Relaxed structures: BaPCl

Biaxial strain was applied to BaPCl in the (001) plane. Positive strain is tensile. Indices refer to the conventional cell of the ordered crystal (Cc). The atoms and the rest of the lattice relaxed, so that the only stress is the imposed one.

BaPCl (Cc), relaxed in r2SCAN (VASP):
{"group": "Cc", "cell": {"a": 9.452, "b": 4.836, "c": 9.279, "beta": 118.1}, "sites": [["Ba", "4a", 0.0025, 0.137, 0.2522], ["Cl", "4a", 0.3426, 0.1415, 0.9778], ["P", "4a", 0.1548, 0.3584, 0.02]]}

BaPCl (Cc), -1% biaxial strain in the (001) plane, relaxed in r2SCAN (VASP):
{"group": "Cc", "cell": {"a": 9.355, "b": 4.79, "c": 9.33, "beta": 117.71}, "sites": [["Ba", "4a", 0.0024, 0.1365, 0.2523], ["Cl", "4a", 0.3438, 0.1405, 0.9779], ["P", "4a", 0.1538, 0.359, 0.0198]]}

BaPCl (Cc), -1% biaxial strain in the (001) plane, relaxed in PBEsol (VASP):
{"group": "Cc", "cell": {"a": 9.088, "b": 4.691, "c": 9.241, "beta": 117.33}, "sites": [["Ba", "4a", 0.0024, 0.1334, 0.2529], ["Cl", "4a", 0.3463, 0.1359, 0.9766], ["P", "4a", 0.1513, 0.3618, 0.0205]]}

BaPCl (Cc), -2% biaxial strain in the (001) plane, relaxed in r2SCAN (VASP):
{"group": "Cc", "cell": {"a": 9.26, "b": 4.742, "c": 9.379, "beta": 117.3}, "sites": [["Ba", "4a", 0.0023, 0.1356, 0.2524], ["Cl", "4a", 0.345, 0.1389, 0.978], ["P", "4a", 0.1527, 0.3599, 0.0196]]}

BaPCl (Cc), -2% biaxial strain in the (001) plane, relaxed in PBEsol (VASP):
{"group": "Cc", "cell": {"a": 8.996, "b": 4.644, "c": 9.287, "beta": 116.86}, "sites": [["Ba", "4a", 0.0022, 0.1322, 0.253], ["Cl", "4a", 0.3475, 0.1337, 0.9767], ["P", "4a", 0.1503, 0.363, 0.0203]]}

BaPCl (Cc), -3% biaxial strain in the (001) plane, relaxed in r2SCAN (VASP):
{"group": "Cc", "cell": {"a": 9.166, "b": 4.694, "c": 9.42, "beta": 116.82}, "sites": [["Ba", "4a", 0.0021, 0.1346, 0.2525], ["Cl", "4a", 0.3459, 0.1372, 0.9779], ["P", "4a", 0.1521, 0.3608, 0.0195]]}

BaPCl (Cc), -3% biaxial strain in the (001) plane, relaxed in PBEsol (VASP):
{"group": "Cc", "cell": {"a": 8.905, "b": 4.596, "c": 9.308, "beta": 116.08}, "sites": [["Ba", "4a", 0.0021, 0.1289, 0.2532], ["Cl", "4a", 0.3483, 0.1305, 0.9767], ["P", "4a", 0.1496, 0.3666, 0.0201]]}

BaPCl (Cc), -3% biaxial strain in the (001) plane, other dimensions held, relaxed in r2SCAN (VASP):
{"group": "Cc", "cell": {"a": 9.166, "b": 4.694, "c": 9.219, "beta": 117.43}, "sites": [["Ba", "4a", 0.4982, 0.3642, 0.2478], ["Cl", "4a", 0.1546, 0.3623, 0.5231], ["P", "4a", 0.3471, 0.1403, 0.4791]]}

BaPCl (Cc), -3% biaxial strain in the (001) plane, other dimensions held, relaxed in PBEsol (VASP):
{"group": "Cc", "cell": {"a": 8.905, "b": 4.596, "c": 9.131, "beta": 117.06}, "sites": [["Ba", "4a", 0.4982, 0.3677, 0.2474], ["Cl", "4a", 0.1518, 0.3671, 0.524], ["P", "4a", 0.35, 0.1367, 0.4786]]}
